Relaxed structures: CO2

Films of CO2 with (100) faces were cut to different thicknesses. Each has the bulk's composition, and bare surfaces. The in-plane lattice was held at the bulk's, and all atoms relaxed.

The (100) surface of CO2 (P41212), 4.0 Å film, relaxed in LDA (VASP):
12
Lattice="3.9866 0 0 0 5.5285 0 0 0 15.6989" pbc="T T F"
O 3.528 0.448 5.606
C 3.941 1.508 5.94
O 1.295 1.794 5.854
O 3.288 2.602 6.386
C 1.951 2.654 6.652
O 1.526 3.433 7.446
O 2.461 0.669 8.253
C 2.036 5.418 9.047
O 0.699 5.367 9.312
C 0.046 4.272 9.759
O 2.692 4.558 9.845
O 0.458 3.212 10.093

The (100) surface of CO2 (P41212), 6.0 Å film, relaxed in LDA (VASP):
18
Lattice="3.9866 0 0 0 5.5285 0 0 0 17.6881" pbc="T T F"
O 2.891 0.172 5.981
O 0.452 1.75 6.197
O 2.185 3.088 6.433
C 3.52 0.887 6.684
C 1.099 2.768 6.799
O 0.343 3.373 7.75
O 3.532 0.939 8.056
O 1.83 4.991 8.235
C 0.906 4.109 8.788
C 2.9 0.037 8.9
O 3.823 4.684 9.454
O 1.538 3.207 9.632
O 2.336 0.773 9.938
C 3.092 1.378 10.889
C 1.526 3.259 11.004
O 0.191 1.059 11.255
O 2.445 2.396 11.491
O 0.898 3.975 11.707

The (100) surface of CO2 (P41212), 8.0 Å film, relaxed in LDA (VASP):
24
Lattice="3.9866 0 0 0 5.5285 0 0 0 19.6773" pbc="T T F"
O 2.906 0.254 6.313
O 0.728 1.617 6.79
O 2.655 2.598 6.761
C 1.387 2.666 6.938
C 3.174 1.185 7.001
O 0.914 3.87 7.214
O 3.117 1.175 8.433
C 0.721 4.2 8.581
O 3.345 4.397 8.739
O 1.349 5.363 8.898
C 2.735 0.049 9.078
O 1.094 3.033 9.225
O 2.893 0.268 10.452
C 1.251 2.814 10.599
O 2.638 2.599 10.779
O 0.642 1.632 10.938
C 3.266 1.436 11.096
O 0.87 3.939 11.244
O 3.072 1.106 12.464
C 0.812 3.949 12.676
C 2.6 5.43 12.739
O 3.258 4.381 12.887
O 1.331 5.362 12.917
O 1.081 3.019 13.364

The (100) surface of CO2 (P41212), 9.9 Å film, relaxed in LDA (VASP):
30
Lattice="3.9866 0 0 0 5.5285 0 0 0 21.6665" pbc="T T F"
O 2.891 0.22 6.312
O 0.716 1.582 6.792
O 2.643 2.561 6.761
C 1.374 2.631 6.935
C 3.156 1.149 7.002
O 0.903 3.839 7.205
O 3.101 1.137 8.435
C 0.706 4.166 8.573
O 3.33 4.361 8.729
O 1.335 5.326 8.897
C 2.722 0.01 9.078
O 1.072 2.995 9.212
O 2.886 0.217 10.457
C 1.249 2.768 10.582
O 2.628 2.549 10.737
O 0.635 1.597 10.93
C 3.242 1.378 11.084
O 0.893 3.929 11.21
O 3.065 1.152 12.454
C 0.728 4.137 12.588
O 3.328 4.349 12.77
O 1.337 5.314 12.937
C 2.699 5.509 13.094
O 1.108 3.009 13.232
O 2.896 0.308 14.461
C 3.367 1.515 14.731
C 1.163 2.997 14.664
O 0.65 1.585 14.906
O 2.709 2.564 14.874
O 0.897 3.926 15.354
